Relaxed structures: Ti2N

In Ti2N, one N atom in 9 was replaced by C, O or Se. All runs used one cell of 27 atoms, in which the atoms and the lattice relaxed.

Ti2N (P-3m1), relaxed in r2SCAN:
{"group": "P-3m1", "cell": {"a": 2.991, "c": 4.779}, "sites": [["N", "1a", 0, 0, 0], ["Ti", "2d", "1/3", "2/3", 0.2462]]}

Ti2N (P-3m1), relaxed in r2SCAN+D3(BJ)-ATM:
{"group": "P-3m1", "cell": {"a": 2.98, "c": 4.764}, "sites": [["N", "1a", 0, 0, 0], ["Ti", "2d", "1/3", "2/3", 0.2472]]}

Ti2N (P-3m1), relaxed in HSE06:
{"group": "P-3m1", "cell": {"a": 2.976, "c": 4.75}, "sites": [["N", "1a", 0, 0, 0], ["Ti", "2d", "1/3", "2/3", 0.2469]]}

C substituting for N in Ti2N (P-3m1), 1 in 9, relaxed in r2SCAN:
{"group": "R-3m", "cell": {"a": 8.994, "c": 14.373}, "sites": [["C", "3a", 0, 0, 0], ["N", "6c", 0, 0, 0.3346], ["N", "18f", 0, 0.3339, 0], ["Ti", "18h", 0.1091, 0.5545, 0.5847], ["Ti", "18h", 0.1106, 0.5553, 0.2508], ["Ti", "18h", 0.1107, 0.2214, 0.2527]]}

C substituting for N in Ti2N (P-3m1), 1 in 9, relaxed in PBEsol:
{"group": "R-3m", "cell": {"a": 8.927, "c": 14.273}, "sites": [["C", "3a", 0, 0, 0], ["N", "6c", 0, 0, 0.3346], ["N", "18f", 0, 0.3336, 0], ["Ti", "18h", 0.1091, 0.5545, 0.5847], ["Ti", "18h", 0.1104, 0.5552, 0.2514], ["Ti", "18h", 0.1107, 0.2214, 0.253]]}

C substituting for N in Ti2N (P-3m1), 1 in 9, relaxed in r2SCAN+D3(BJ)-ATM:
{"group": "R-3m", "cell": {"a": 8.962, "c": 14.327}, "sites": [["C", "3a", 0, 0, 0], ["N", "6c", 0, 0, 0.3345], ["N", "18f", 0, 0.3339, 0], ["Ti", "18h", 0.1092, 0.5546, 0.5843], ["Ti", "18h", 0.1107, 0.5553, 0.2506], ["Ti", "18h", 0.1108, 0.2215, 0.2523]]}

C substituting for N in Ti2N (P-3m1), 1 in 9, relaxed in HSE06:
{"group": "R-3m", "cell": {"a": 8.964, "c": 14.27}, "sites": [["C", "3a", 0, 0, 0], ["N", "6c", 0, 0, 0.3361], ["N", "18f", 0, 0.3343, 0], ["Ti", "18h", 0.1081, 0.554, 0.585], ["Ti", "18h", 0.1102, 0.2203, 0.2544], ["Ti", "18h", 0.1106, 0.5553, 0.25]]}

O substituting for N in Ti2N (P-3m1), 1 in 9, relaxed in r2SCAN:
{"group": "R-3m", "cell": {"a": 8.964, "c": 14.326}, "sites": [["N", "6c", 0, 0, 0.333], ["N", "18f", 0, 0.3327, 0], ["O", "3a", 0, 0, 0], ["Ti", "18h", 0.1081, 0.554, 0.5827], ["Ti", "18h", 0.111, 0.2219, 0.2506], ["Ti", "18h", 0.1111, 0.2221, 0.5848]]}

O substituting for N in Ti2N (P-3m1), 1 in 9, relaxed in PBEsol:
{"group": "R-3m", "cell": {"a": 8.907, "c": 14.214}, "sites": [["N", "6c", 0, 0, 0.3329], ["N", "18f", 0, 0.333, 0], ["O", "3a", 0, 0, 0], ["Ti", "18h", 0.108, 0.554, 0.5835], ["Ti", "18h", 0.1109, 0.2219, 0.2512], ["Ti", "18h", 0.111, 0.222, 0.5852]]}

O substituting for N in Ti2N (P-3m1), 1 in 9, relaxed in r2SCAN+D3(BJ)-ATM:
{"group": "R-3m", "cell": {"a": 8.935, "c": 14.281}, "sites": [["N", "6c", 0, 0, 0.333], ["N", "18f", 0, 0.3326, 0], ["O", "3a", 0, 0, 0], ["Ti", "18h", 0.1081, 0.5541, 0.5825], ["Ti", "18h", 0.111, 0.222, 0.2504], ["Ti", "18h", 0.111, 0.2221, 0.5845]]}

O substituting for N in Ti2N (P-3m1), 1 in 9, relaxed in HSE06:
{"group": "R-3m", "cell": {"a": 8.915, "c": 14.243}, "sites": [["N", "6c", 0, 0, 0.3328], ["N", "18f", 0, 0.3326, 0], ["O", "3a", 0, 0, 0], ["Ti", "18h", 0.1082, 0.5541, 0.5823], ["Ti", "18h", 0.111, 0.2221, 0.2499], ["Ti", "18h", 0.1111, 0.5556, 0.2513]]}

Se substituting for N in Ti2N (P-3m1), 1 in 9, relaxed in r2SCAN:
{"group": "R-3m", "cell": {"a": 9.174, "c": 14.463}, "sites": [["N", "6c", 0, 0, 0.3357], ["N", "18f", 0, 0.3371, 0], ["Se", "3a", 0, 0, 0], ["Ti", "18h", 0.0827, 0.5414, 0.5807], ["Ti", "18h", 0.1092, 0.2185, 0.5834], ["Ti", "18h", 0.11, 0.22, 0.2548]]}

Se substituting for N in Ti2N (P-3m1), 1 in 9, relaxed in PBEsol:
{"group": "R-3m", "cell": {"a": 9.115, "c": 14.353}, "sites": [["N", "6c", 0, 0, 0.3357], ["N", "18f", 0, 0.3372, 0], ["Se", "3a", 0, 0, 0], ["Ti", "18h", 0.0823, 0.5411, 0.581], ["Ti", "18h", 0.1097, 0.2193, 0.2553], ["Ti", "18h", 0.1097, 0.2195, 0.5844]]}

Se substituting for N in Ti2N (P-3m1), 1 in 9, relaxed in r2SCAN+D3(BJ)-ATM:
{"group": "R-3m", "cell": {"a": 9.139, "c": 14.417}, "sites": [["N", "6c", 0, 0, 0.3356], ["N", "18f", 0, 0.3371, 0], ["Se", "3a", 0, 0, 0], ["Ti", "18h", 0.0832, 0.5416, 0.5803], ["Ti", "18h", 0.1094, 0.2188, 0.5833], ["Ti", "18h", 0.11, 0.22, 0.2544]]}

Se substituting for N in Ti2N (P-3m1), 1 in 9, relaxed in HSE06:
{"group": "R-3m", "cell": {"a": 9.134, "c": 14.364}, "sites": [["N", "6c", 0, 0, 0.3361], ["N", "18f", 0, 0.3372, 0], ["Se", "3a", 0, 0, 0], ["Ti", "18h", 0.082, 0.541, 0.5815], ["Ti", "18h", 0.1083, 0.2165, 0.5829], ["Ti", "18h", 0.1101, 0.2202, 0.2551]]}
